Relaxed structures: Ba2Pd4Sn3Bi

In Ba2Pd4Sn3Bi, every Pd atom was replaced by Ni, Cu or Pt. Each began in the structure of Ba2Pd4Sn3Bi, and the atoms and the lattice relaxed within its symmetry.

Ba2Pd4Sn3Bi (P-4m2), relaxed in PBEsol (our DFT code):
{"group": "P-4m2", "cell": {"a": 4.738, "c": 10.812}, "sites": [["Ba", "2g", 0, 0.5, 0.2445], ["Bi", "1d", 0, 0, 0.5], ["Pd", "1a", 0, 0, 0], ["Pd", "1b", 0.5, 0.5, 0], ["Pd", "2g", 0, 0.5, 0.6354], ["Sn", "1c", 0.5, 0.5, 0.5], ["Sn", "2g", 0, 0.5, 0.8845]]}

Ba2Pd4Sn3Bi (P-4m2), relaxed in LDA (VASP):
{"group": "P-4m2", "cell": {"a": 4.701, "c": 10.695}, "sites": [["Ba", "2g", 0, 0.5, 0.2447], ["Bi", "1d", 0, 0, 0.5], ["Pd", "1a", 0, 0, 0], ["Pd", "1b", 0.5, 0.5, 0], ["Pd", "2g", 0, 0.5, 0.635], ["Sn", "1c", 0.5, 0.5, 0.5], ["Sn", "2g", 0, 0.5, 0.8842]]}

Ba2Pd4Sn3Bi (P-4m2), relaxed in MS1 (VASP):
{"group": "P-4m2", "cell": {"a": 4.759, "c": 10.89}, "sites": [["Ba", "2g", 0, 0.5, 0.2449], ["Bi", "1d", 0, 0, 0.5], ["Pd", "1a", 0, 0, 0], ["Pd", "1b", 0.5, 0.5, 0], ["Pd", "2g", 0, 0.5, 0.6344], ["Sn", "1c", 0.5, 0.5, 0.5], ["Sn", "2g", 0, 0.5, 0.8858]]}

Ba2Pd4Sn3Bi (P-4m2), relaxed in HSE06 (our DFT code):
{"group": "P-4m2", "cell": {"a": 4.826, "c": 10.767}, "sites": [["Ba", "2g", 0, 0.5, 0.2465], ["Bi", "1d", 0, 0, 0.5], ["Pd", "1a", 0, 0, 0], ["Pd", "1b", 0.5, 0.5, 0], ["Pd", "2g", 0, 0.5, 0.6367], ["Sn", "1c", 0.5, 0.5, 0.5], ["Sn", "2g", 0, 0.5, 0.8908]]}

Ba2Pd4Sn3Bi (P-4m2), relaxed in HISS (our DFT code):
{"group": "P-4m2", "cell": {"a": 4.817, "c": 10.754}, "sites": [["Ba", "2g", 0, 0.5, 0.247], ["Bi", "1d", 0, 0, 0.5], ["Pd", "1a", 0, 0, 0], ["Pd", "1b", 0.5, 0.5, 0], ["Pd", "2g", 0, 0.5, 0.6376], ["Sn", "1c", 0.5, 0.5, 0.5], ["Sn", "2g", 0, 0.5, 0.8925]]}

Ba2Ni4Sn3Bi (P-4m2), unstable to distortion according to a learned potential, relaxed in PBEsol (our DFT code):
{"group": "P-4m2", "cell": {"a": 4.596, "c": 10.343}, "sites": [["Ba", "2g", 0, 0.5, 0.2413], ["Bi", "1d", 0, 0, 0.5], ["Ni", "1a", 0, 0, 0], ["Ni", "1b", 0.5, 0.5, 0], ["Ni", "2g", 0, 0.5, 0.6307], ["Sn", "1c", 0.5, 0.5, 0.5], ["Sn", "2g", 0, 0.5, 0.8857]]}

Ba2Ni4Sn3Bi (P-4m2), unstable to distortion according to a learned potential, relaxed in LDA (VASP):
{"group": "P-4m2", "cell": {"a": 4.566, "c": 10.204}, "sites": [["Ba", "2g", 0, 0.5, 0.241], ["Bi", "1d", 0, 0, 0.5], ["Ni", "1a", 0, 0, 0], ["Ni", "1b", 0.5, 0.5, 0], ["Ni", "2g", 0, 0.5, 0.6309], ["Sn", "1c", 0.5, 0.5, 0.5], ["Sn", "2g", 0, 0.5, 0.8862]]}

Ba2Ni4Sn3Bi (P-4m2), unstable to distortion according to a learned potential, relaxed in HSE06 (our DFT code):
{"group": "P-4m2", "cell": {"a": 4.676, "c": 10.302}, "sites": [["Ba", "2g", 0, 0.5, 0.2432], ["Bi", "1d", 0, 0, 0.5], ["Ni", "1a", 0, 0, 0], ["Ni", "1b", 0.5, 0.5, 0], ["Ni", "2g", 0, 0.5, 0.6298], ["Sn", "1c", 0.5, 0.5, 0.5], ["Sn", "2g", 0, 0.5, 0.8951]]}

Ba2Ni4Sn3Bi (P-4m2), unstable to distortion according to a learned potential, relaxed in HISS (our DFT code):
{"group": "P-4m2", "cell": {"a": 4.654, "c": 10.314}, "sites": [["Ba", "2g", 0, 0.5, 0.2439], ["Bi", "1d", 0, 0, 0.5], ["Ni", "1a", 0, 0, 0], ["Ni", "1b", 0.5, 0.5, 0], ["Ni", "2g", 0, 0.5, 0.6293], ["Sn", "1c", 0.5, 0.5, 0.5], ["Sn", "2g", 0, 0.5, 0.8976]]}

Ba2Cu4Sn3Bi (P-4m2), relaxed in PBEsol (our DFT code):
{"group": "P-4m2", "cell": {"a": 4.66, "c": 10.716}, "sites": [["Ba", "2g", 0, 0.5, 0.2385], ["Bi", "1d", 0, 0, 0.5], ["Cu", "1a", 0, 0, 0], ["Cu", "1b", 0.5, 0.5, 0], ["Cu", "2g", 0, 0.5, 0.6357], ["Sn", "1c", 0.5, 0.5, 0.5], ["Sn", "2g", 0, 0.5, 0.8815]]}

Ba2Cu4Sn3Bi (P-4m2), relaxed in LDA (VASP):
{"group": "P-4m2", "cell": {"a": 4.625, "c": 10.588}, "sites": [["Ba", "2g", 0, 0.5, 0.2384], ["Bi", "1d", 0, 0, 0.5], ["Cu", "1a", 0, 0, 0], ["Cu", "1b", 0.5, 0.5, 0], ["Cu", "2g", 0, 0.5, 0.6356], ["Sn", "1c", 0.5, 0.5, 0.5], ["Sn", "2g", 0, 0.5, 0.8817]]}

Ba2Cu4Sn3Bi (P-4m2), relaxed in HSE06 (our DFT code):
{"group": "P-4m2", "cell": {"a": 4.71, "c": 11.006}, "sites": [["Ba", "2g", 0, 0.5, 0.2392], ["Bi", "1d", 0, 0, 0.5], ["Cu", "1a", 0, 0, 0], ["Cu", "1b", 0.5, 0.5, 0], ["Cu", "2g", 0, 0.5, 0.6382], ["Sn", "1c", 0.5, 0.5, 0.5], ["Sn", "2g", 0, 0.5, 0.8828]]}

Ba2Cu4Sn3Bi (P-4m2), relaxed in HISS (our DFT code):
{"group": "P-4m2", "cell": {"a": 4.698, "c": 10.998}, "sites": [["Ba", "2g", 0, 0.5, 0.2392], ["Bi", "1d", 0, 0, 0.5], ["Cu", "1a", 0, 0, 0], ["Cu", "1b", 0.5, 0.5, 0], ["Cu", "2g", 0, 0.5, 0.6388], ["Sn", "1c", 0.5, 0.5, 0.5], ["Sn", "2g", 0, 0.5, 0.8835]]}

Ba2Pt4Sn3Bi (P-4m2), unstable to distortion according to a learned potential, relaxed in PBEsol (our DFT code):
{"group": "P-4m2", "cell": {"a": 4.774, "c": 10.616}, "sites": [["Ba", "2g", 0, 0.5, 0.2434], ["Bi", "1d", 0, 0, 0.5], ["Pt", "1a", 0, 0, 0], ["Pt", "1b", 0.5, 0.5, 0], ["Pt", "2g", 0, 0.5, 0.6315], ["Sn", "1c", 0.5, 0.5, 0.5], ["Sn", "2g", 0, 0.5, 0.8828]]}

Ba2Pt4Sn3Bi (P-4m2), unstable to distortion according to a learned potential, relaxed in LDA (VASP):
{"group": "P-4m2", "cell": {"a": 4.744, "c": 10.538}, "sites": [["Ba", "2g", 0, 0.5, 0.2435], ["Bi", "1d", 0, 0, 0.5], ["Pt", "1a", 0, 0, 0], ["Pt", "1b", 0.5, 0.5, 0], ["Pt", "2g", 0, 0.5, 0.6315], ["Sn", "1c", 0.5, 0.5, 0.5], ["Sn", "2g", 0, 0.5, 0.8825]]}

Ba2Pt4Sn3Bi (P-4m2), unstable to distortion according to a learned potential, relaxed in MS1 (VASP):
{"group": "P-4m2", "cell": {"a": 4.769, "c": 10.719}, "sites": [["Ba", "2g", 0, 0.5, 0.2436], ["Bi", "1d", 0, 0, 0.5], ["Pt", "1a", 0, 0, 0], ["Pt", "1b", 0.5, 0.5, 0], ["Pt", "2g", 0, 0.5, 0.6311], ["Sn", "1c", 0.5, 0.5, 0.5], ["Sn", "2g", 0, 0.5, 0.883]]}

Ba2Pt4Sn3Bi (P-4m2), unstable to distortion according to a learned potential, relaxed in HSE06 (our DFT code):
{"group": "P-4m2", "cell": {"a": 4.835, "c": 10.571}, "sites": [["Ba", "2g", 0, 0.5, 0.2456], ["Bi", "1d", 0, 0, 0.5], ["Pt", "1a", 0, 0, 0], ["Pt", "1b", 0.5, 0.5, 0], ["Pt", "2g", 0, 0.5, 0.6311], ["Sn", "1c", 0.5, 0.5, 0.5], ["Sn", "2g", 0, 0.5, 0.8862]]}

Ba2Pt4Sn3Bi (P-4m2), unstable to distortion according to a learned potential, relaxed in HISS (our DFT code):
{"group": "P-4m2", "cell": {"a": 4.83, "c": 10.504}, "sites": [["Ba", "2g", 0, 0.5, 0.2466], ["Bi", "1d", 0, 0, 0.5], ["Pt", "1a", 0, 0, 0], ["Pt", "1b", 0.5, 0.5, 0], ["Pt", "2g", 0, 0.5, 0.6309], ["Sn", "1c", 0.5, 0.5, 0.5], ["Sn", "2g", 0, 0.5, 0.8873]]}

Ba2Cu4Sn3Bi (P-4m2), held on the lattice of Ba2Pd4Sn3Bi, relaxed in r2SCAN (our DFT code):
{"group": "P-4m2", "cell": {"a": 4.798, "c": 10.893}, "sites": [["Ba", "2g", 0, 0.5, 0.2385], ["Bi", "1d", 0, 0, 0.5], ["Cu", "1a", 0, 0, 0], ["Cu", "1b", 0.5, 0.5, 0], ["Cu", "2g", 0, 0.5, 0.6333], ["Sn", "1c", 0.5, 0.5, 0.5], ["Sn", "2g", 0, 0.5, 0.8825]]}

Ba2Cu4Sn3Bi (P-4m2), held on the lattice of Ba2Pd4Sn3Bi, relaxed in PBEsol (our DFT code):
{"group": "P-4m2", "cell": {"a": 4.738, "c": 10.812}, "sites": [["Ba", "2g", 0, 0.5, 0.2378], ["Bi", "1d", 0, 0, 0.5], ["Cu", "1a", 0, 0, 0], ["Cu", "1b", 0.5, 0.5, 0], ["Cu", "2g", 0, 0.5, 0.6345], ["Sn", "1c", 0.5, 0.5, 0.5], ["Sn", "2g", 0, 0.5, 0.8822]]}

Ba2Cu4Sn3Bi (P-4m2), held on the lattice of Ba2Pd4Sn3Bi, relaxed in LDA (VASP):
{"group": "P-4m2", "cell": {"a": 4.701, "c": 10.694}, "sites": [["Ba", "2g", 0, 0.5, 0.2377], ["Bi", "1d", 0, 0, 0.5], ["Cu", "1a", 0, 0, 0], ["Cu", "1b", 0.5, 0.5, 0], ["Cu", "2g", 0, 0.5, 0.6345], ["Sn", "1c", 0.5, 0.5, 0.5], ["Sn", "2g", 0, 0.5, 0.8823]]}

Ba2Cu4Sn3Bi (P-4m2), held on the lattice of Ba2Pd4Sn3Bi, relaxed in HSE06 (our DFT code):
{"group": "P-4m2", "cell": {"a": 4.824, "c": 10.775}, "sites": [["Ba", "2g", 0, 0.5, 0.2393], ["Bi", "1d", 0, 0, 0.5], ["Cu", "1a", 0, 0, 0], ["Cu", "1b", 0.5, 0.5, 0], ["Cu", "2g", 0, 0.5, 0.6343], ["Sn", "1c", 0.5, 0.5, 0.5], ["Sn", "2g", 0, 0.5, 0.8837]]}

Ba2Cu4Sn3Bi (P-4m2), held on the lattice of Ba2Pd4Sn3Bi, relaxed in HISS (our DFT code):
{"group": "P-4m2", "cell": {"a": 4.818, "c": 10.752}, "sites": [["Ba", "2g", 0, 0.5, 0.2394], ["Bi", "1d", 0, 0, 0.5], ["Cu", "1a", 0, 0, 0], ["Cu", "1b", 0.5, 0.5, 0], ["Cu", "2g", 0, 0.5, 0.6349], ["Sn", "1c", 0.5, 0.5, 0.5], ["Sn", "2g", 0, 0.5, 0.8846]]}
